Relaxed structures: Ru2Ni2Cu

Films of Ru2Ni2Cu with (110) faces were cut to different thicknesses. Each has the bulk's composition, and bare surfaces. Indices refer to the conventional cell of the ordered crystal (I4/mmm). The in-plane lattice was held at the bulk's, and all atoms relaxed.

Ru2Ni2Cu (I4/mmm), relaxed in PBEsol:
{"group": "I4/mmm", "cell": {"a": 2.601, "c": 17.467}, "sites": [["Cu", "2b", 0, 0, 0.5], ["Ni", "4e", 0, 0, 0.0952], ["Ru", "4e", 0, 0, 0.3036]]}

The (110) surface of Ru2Ni2Cu (I4/mmm), 3.7 Å film, relaxed in r2SCAN:
10
Lattice="3.6936 0 0 -1.8468 8.7492 0 0 0 14.84" pbc="T T F"
Cu 0 0 6.476
Ni 1.847 1.598 6.566
Ni 0 7.151 6.566
Ru 0 3.371 6.65
Ru 1.847 5.378 6.65
Ru 1.847 3.371 8.19
Ru 0 5.378 8.19
Ni 0 1.598 8.274
Ni 1.847 7.151 8.274
Cu 1.847 0 8.364

The (110) surface of Ru2Ni2Cu (I4/mmm), 3.7 Å film, relaxed in PBEsol:
10
Lattice="3.6781 0 0 -1.8391 8.7323 0 0 0 14.84" pbc="T T F"
Cu 0 0 6.502
Ni 1.839 1.628 6.571
Ru 0 3.395 6.628
Ru 1.839 5.337 6.628
Ni 0 7.104 6.571
Ru 1.839 3.395 8.212
Ru 0 5.337 8.212
Cu 1.839 0 8.338
Ni 0 1.628 8.269
Ni 1.839 7.104 8.269

The (110) surface of Ru2Ni2Cu (I4/mmm), 5.5 Å film, relaxed in r2SCAN:
15
Lattice="3.6936 0 0 -1.8468 8.7492 0 0 0 16.68" pbc="T T F"
Ru 0 3.428 6.532
Ru 1.847 5.321 6.532
Cu 0 0 6.567
Ni 1.847 1.695 6.6
Ni 0 7.054 6.6
Cu 1.847 0 8.34
Ni 0 1.69 8.34
Ru 1.847 3.488 8.34
Ru 0 5.261 8.34
Ni 1.847 7.059 8.34
Cu 0 0 10.113
Ni 1.847 1.695 10.08
Ru 0 3.428 10.148
Ru 1.847 5.321 10.148
Ni 0 7.054 10.08

The (110) surface of Ru2Ni2Cu (I4/mmm), 5.5 Å film, relaxed in PBEsol:
15
Lattice="3.6781 0 0 -1.8391 8.7323 0 0 0 16.68" pbc="T T F"
Ru 0 3.428 6.539
Ru 1.839 5.304 6.539
Cu 0 0 6.569
Ni 1.839 1.692 6.605
Ni 0 7.04 6.605
Cu 1.839 0 8.34
Ni 0 1.687 8.34
Ru 1.839 3.48 8.34
Ru 0 5.252 8.34
Ni 1.839 7.045 8.34
Cu 0 0 10.111
Ni 1.839 1.692 10.075
Ru 0 3.428 10.141
Ru 1.839 5.304 10.141
Ni 0 7.04 10.075

The (110) surface of Ru2Ni2Cu (I4/mmm), 7.4 Å film, relaxed in r2SCAN:
20
Lattice="3.6936 0 0 -1.8468 8.7492 0 0 0 18.52" pbc="T T F"
Ru 0 3.4 6.542
Ru 1.847 5.349 6.542
Cu 0 0 6.578
Ni 1.847 1.645 6.612
Ni 0 7.104 6.612
Ru 1.847 3.45 8.241
Ru 0 5.299 8.241
Cu 1.847 0 8.371
Ni 0 1.694 8.355
Ni 1.847 7.055 8.355
Cu 0 0 10.149
Ni 1.847 1.694 10.165
Ni 0 7.055 10.165
Ru 0 3.45 10.279
Ru 1.847 5.299 10.279
Cu 1.847 0 11.942
Ni 0 1.645 11.908
Ni 1.847 7.104 11.908
Ru 1.847 3.4 11.978
Ru 0 5.349 11.978

The (110) surface of Ru2Ni2Cu (I4/mmm), 7.4 Å film, relaxed in PBEsol:
20
Lattice="3.6781 0 0 -1.8391 8.7323 0 0 0 18.52" pbc="T T F"
Cu 0 0 6.582
Ni 1.839 1.648 6.618
Ru 0 3.403 6.551
Ru 1.839 5.329 6.551
Ni 0 7.084 6.618
Ru 1.839 3.448 8.259
Ru 0 5.284 8.259
Cu 1.839 0 8.372
Ni 0 1.692 8.356
Ni 1.839 7.04 8.356
Cu 0 0 10.148
Ni 1.839 1.692 10.164
Ni 0 7.04 10.164
Ru 0 3.448 10.261
Ru 1.839 5.284 10.261
Cu 1.839 0 11.938
Ni 0 1.648 11.902
Ni 1.839 7.084 11.902
Ru 1.839 3.403 11.969
Ru 0 5.329 11.969
